Relaxed structures: Ga3Al2Bi3Sb2

Biaxial strain was applied to Ga3Al2Bi3Sb2 in the (001) plane. Positive strain is tensile. Indices refer to the conventional cell of the ordered crystal (C2). The atoms and the rest of the lattice relaxed, so that the only stress is the imposed one.

Ga3Al2Bi3Sb2 (C2), relaxed in BEEF-vdW (VASP):
{"group": "C2", "cell": {"a": 14.3, "b": 6.4, "c": 10.117, "beta": 134.96}, "sites": [["Al", "4c", 0.0957, 0.9074, 0.8938], ["Bi", "2a", 0, 0.6502, 0], ["Bi", "4c", 0.1984, 0.6498, 0.7978], ["Ga", "2b", 0, 0.3867, 0.5], ["Ga", "4c", 0.2021, 0.3997, 0.3077], ["Sb", "4c", 0.1016, 0.1497, 0.4016]]}

Ga3Al2Bi3Sb2 (C2), +0.8% biaxial strain in the (001) plane, relaxed in r2SCAN (our DFT code):
{"group": "C2", "cell": {"a": 13.947, "b": 6.326, "c": 9.906, "beta": 134.51}, "sites": [["Al", "4c", 0.0958, 0.0943, 0.2975], ["Bi", "2a", 0, 0.3522, 0], ["Bi", "4c", 0.1983, 0.3493, 0.6004], ["Ga", "2b", 0, 0.6127, 0.5], ["Ga", "4c", 0.2022, 0.6009, 0.0963], ["Sb", "4c", 0.1022, 0.8481, 0.8017]]}

Ga3Al2Bi3Sb2 (C2), +0.8% biaxial strain in the (001) plane, relaxed in PBEsol (our DFT code):
{"group": "C2", "cell": {"a": 13.893, "b": 6.305, "c": 9.868, "beta": 134.47}, "sites": [["Al", "4c", 0.0957, 0.094, 0.2973], ["Bi", "2a", 0, 0.3529, 0], ["Bi", "4c", 0.198, 0.3492, 0.6003], ["Ga", "2b", 0, 0.6133, 0.5], ["Ga", "4c", 0.2024, 0.601, 0.0964], ["Sb", "4c", 0.1025, 0.8477, 0.802]]}

Ga3Al2Bi3Sb2 (C2), +1.6% biaxial strain in the (001) plane, relaxed in r2SCAN (our DFT code):
{"group": "C2", "cell": {"a": 13.869, "b": 6.376, "c": 9.896, "beta": 133.98}, "sites": [["Al", "4c", 0.0958, 0.0948, 0.2975], ["Bi", "2a", 0, 0.3516, 0], ["Bi", "4c", 0.1983, 0.3488, 0.6003], ["Ga", "2b", 0, 0.6131, 0.5], ["Ga", "4c", 0.2022, 0.6014, 0.0964], ["Sb", "4c", 0.1022, 0.8477, 0.8018]]}

Ga3Al2Bi3Sb2 (C2), +1.6% biaxial strain in the (001) plane, relaxed in PBEsol (our DFT code):
{"group": "C2", "cell": {"a": 13.808, "b": 6.355, "c": 9.852, "beta": 133.91}, "sites": [["Al", "4c", 0.0956, 0.0946, 0.2972], ["Bi", "2a", 0, 0.3523, 0], ["Bi", "4c", 0.198, 0.3486, 0.6002], ["Ga", "2b", 0, 0.6138, 0.5], ["Ga", "4c", 0.2025, 0.6015, 0.0965], ["Sb", "4c", 0.1025, 0.8472, 0.802]]}

Ga3Al2Bi3Sb2 (C2), +2.4% biaxial strain in the (001) plane, relaxed in r2SCAN (our DFT code):
{"group": "C2", "cell": {"a": 13.792, "b": 6.426, "c": 9.885, "beta": 133.45}, "sites": [["Al", "4c", 0.0957, 0.0953, 0.2975], ["Bi", "2a", 0, 0.3511, 0], ["Bi", "4c", 0.1983, 0.3483, 0.6002], ["Ga", "2b", 0, 0.6135, 0.5], ["Ga", "4c", 0.2022, 0.6018, 0.0964], ["Sb", "4c", 0.1022, 0.8473, 0.8019]]}

Ga3Al2Bi3Sb2 (C2), +2.4% biaxial strain in the (001) plane, relaxed in PBEsol (our DFT code):
{"group": "C2", "cell": {"a": 13.723, "b": 6.405, "c": 9.835, "beta": 133.34}, "sites": [["Al", "4c", 0.0956, 0.0951, 0.2972], ["Bi", "2a", 0, 0.3518, 0], ["Bi", "4c", 0.198, 0.3481, 0.6], ["Ga", "2b", 0, 0.6142, 0.5], ["Ga", "4c", 0.2025, 0.602, 0.0965], ["Sb", "4c", 0.1025, 0.8468, 0.8021]]}

Ga3Al2Bi3Sb2 (C2), +2.4% biaxial strain in the (001) plane, relaxed in BEEF-vdW (VASP):
{"group": "C2", "cell": {"a": 14.072, "b": 6.554, "c": 10.082, "beta": 133.44}, "sites": [["Al", "4c", 0.0957, 0.0942, 0.2975], ["Bi", "2a", 0, 0.3478, 0], ["Bi", "4c", 0.1983, 0.3485, 0.5986], ["Ga", "2b", 0, 0.6151, 0.5], ["Ga", "4c", 0.2022, 0.6018, 0.0967], ["Sb", "4c", 0.1016, 0.8491, 0.8019]]}

Ga3Al2Bi3Sb2 (C2), +2.4% biaxial strain in the (001) plane, other dimensions held, relaxed in r2SCAN (our DFT code):
{"group": "C2", "cell": {"a": 14.039, "b": 6.426, "c": 10.038, "beta": 134.36}, "sites": [["Al", "4c", 0.2018, 0.905, 0.2976], ["Bi", "2a", 0, 0.6488, 0], ["Bi", "4c", 0.0979, 0.1513, 0.3995], ["Ga", "2b", 0, 0.8869, 0.5], ["Ga", "4c", 0.106, 0.3986, 0.9038], ["Sb", "4c", 0.1995, 0.6522, 0.8016]]}

Ga3Al2Bi3Sb2 (C2), +2.4% biaxial strain in the (001) plane, other dimensions held, relaxed in PBEsol (our DFT code):
{"group": "C2", "cell": {"a": 13.992, "b": 6.405, "c": 10.005, "beta": 134.36}, "sites": [["Al", "4c", 0.2018, 0.9052, 0.2975], ["Bi", "2a", 0, 0.6482, 0], ["Bi", "4c", 0.0977, 0.1514, 0.3995], ["Ga", "2b", 0, 0.8863, 0.5], ["Ga", "4c", 0.1061, 0.3985, 0.9038], ["Sb", "4c", 0.1995, 0.6526, 0.8018]]}
